Relaxed structures: SnC

The crystal structure of SnC was changed from Imm2 to zinc blende, wurtzite, WC type or rocksalt. The composition was held, and the atoms and the lattice relaxed within each structure's symmetry.

SnC (F-43m), relaxed in rev-vdW-DF2 (VASP):
{"group": "F-43m", "cell": {"a": 5.069}, "sites": [["C", "4d", 0.25, 0.25, 0.75], ["Sn", "4a", 0, 0, 0]]}

SnC (P63mc), relaxed in rev-vdW-DF2 (VASP):
{"group": "P6_3mc", "cell": {"a": 3.576, "c": 5.863}, "sites": [["C", "2b", "1/3", "2/3", 0.3756], ["Sn", "2b", "1/3", "2/3", 0.0004]]}

SnC (P-6m2), unstable to distortion according to a learned potential, relaxed in rev-vdW-DF2 (VASP):
{"group": "P-6m2", "cell": {"a": 3.333, "c": 3.055}, "sites": [["C", "1d", "1/3", "2/3", 0.5], ["Sn", "1a", 0, 0, 0]]}

SnC (Fm-3m), relaxed in rev-vdW-DF2 (VASP):
{"group": "Fm-3m", "cell": {"a": 4.787}, "sites": [["C", "4b", 0, 0, 0.5], ["Sn", "4a", 0, 0, 0]]}
